Relaxed structures: In4AlAs5

Films of In4AlAs5 with (11-20) faces were cut to different thicknesses. Each has the bulk's composition, and bare surfaces. Indices refer to the conventional cell of the ordered crystal (R3m). On the cubic axes of the simpler crystal in which Al and In aren't told apart, (11-20) is of the type {110}. The in-plane lattice was held at the bulk's, and all atoms relaxed.

The (11-20) surface of In4AlAs5 (R3m), 4.2 Å film, relaxed in PBEsol (VASP):
20
Lattice="17.5205 0 0 -1.0305 7.2871 0 0 0 15.1247" pbc="T T F"
As 14.12 0.595 6.172
As 6.838 1.962 6.178
As -0.257 3.574 6.204
As 9.965 4.924 6.175
As 2.591 6.329 6.418
In 16.408 1.32 7.228
In 12.252 5.638 7.247
In 9.122 2.684 7.251
Al 1.843 4.164 7.29
In 4.931 7.067 7.33
Al 2.359 0.521 7.835
In 5.446 3.423 7.795
In 12.767 1.995 7.878
In 15.892 4.963 7.896
In 8.607 6.327 7.874
As 3.107 2.686 8.707
As 10.48 1.281 8.95
As 6.322 5.606 8.946
As -0.773 7.217 8.921
As 13.604 4.238 8.953

The (11-20) surface of In4AlAs5 (R3m), 6.4 Å film, relaxed in PBEsol (VASP):
30
Lattice="17.5205 0 0 -1.0305 7.2871 0 0 0 17.2493" pbc="T T F"
As 13.937 0.79 6.198
As 6.595 2.204 6.212
As -0.368 3.739 6.218
As 9.787 5.124 6.204
As 2.397 6.493 6.422
In 16.422 1.306 6.837
In 12.277 5.621 6.848
In 9.09 2.686 6.854
In 4.908 7.058 6.898
Al 1.875 4.176 7.043
Al 2.712 0.151 8.625
As 10.469 1.29 8.625
In 13.129 1.605 8.625
As 3.086 2.694 8.625
In 5.753 3.049 8.625
As 13.642 4.221 8.625
In 16.29 4.58 8.625
As 6.323 5.646 8.625
In 8.978 5.953 8.625
As -0.786 7.195 8.625
Al 1.875 4.176 10.206
In 16.422 1.306 10.413
In 9.09 2.686 10.395
In 12.277 5.621 10.401
In 4.908 7.058 10.351
As 2.397 6.493 10.827
As 6.595 2.204 11.037
As -0.368 3.739 11.031
As 9.787 5.124 11.045
As 13.937 0.79 11.051

The (11-20) surface of In4AlAs5 (R3m), 8.5 Å film, relaxed in PBEsol (VASP):
40
Lattice="17.5205 0 0 -1.0305 7.2871 0 0 0 19.374" pbc="T T F"
As 13.979 0.779 6.142
As 9.768 5.122 6.147
As 6.609 2.177 6.157
As -0.348 3.721 6.181
As 2.397 6.489 6.484
In 16.404 1.346 6.971
In 9.043 2.741 6.968
In 12.2 5.688 6.951
In 4.872 7.115 7.061
Al 1.815 4.209 7.189
In 13.046 1.713 8.435
In 5.678 3.136 8.445
In 16.156 4.675 8.433
In 8.874 6.059 8.454
Al 2.658 0.229 8.588
As 10.429 1.35 8.688
As 3.053 2.741 8.713
As 13.551 4.294 8.69
As 6.264 5.692 8.73
As -0.822 7.238 8.727
As 6.779 2.049 10.644
As -0.307 3.594 10.647
As 14.067 0.65 10.684
As 9.913 4.994 10.686
As 2.538 6.385 10.661
Al 2.143 3.873 10.786
In 16.671 1.031 10.941
In 9.389 2.416 10.92
In 12.53 5.357 10.939
In 5.163 6.78 10.929
Al 2.331 0.565 12.185
In 5.387 3.471 12.313
In 12.716 2.044 12.423
In 15.889 4.99 12.403
In 8.527 6.385 12.406
As 2.912 2.846 12.89
As 0.167 0.077 13.193
As 10.283 1.478 13.227
As 13.464 4.422 13.232
As 6.093 5.821 13.217
